Relaxed structures: GeSiO4

Films of GeSiO4 were cut with (010) or (100) faces. Each has the bulk's composition, and bare surfaces. Indices refer to the conventional cell of the ordered crystal (Pmn21). On the tetragonal axes of the simpler crystal in which Si and Ge aren't told apart, (010) is of the type {100} and (100) is of the type {001}. The in-plane lattice was held at the bulk's, and all atoms relaxed.

The (010) surface of GeSiO4 (Pmn21), 8.7 Å film, relaxed in PBEsol (VASP):
12
Lattice="4.301 0 0 0 2.7847 0 0 0 21.1282" pbc="T T F"
O 2.787 0 6.377
Ge 2.276 1.392 7.388
O 1.211 0 8.196
O 3.52 1.392 8.764
Si 0.058 0 9.539
O 0.9 1.392 10.331
O 3.05 0 10.797
Si 2.209 1.392 11.59
O 1.37 0 12.364
O 3.361 1.392 12.932
Ge 0.126 0 13.74
O 0.637 1.392 14.751
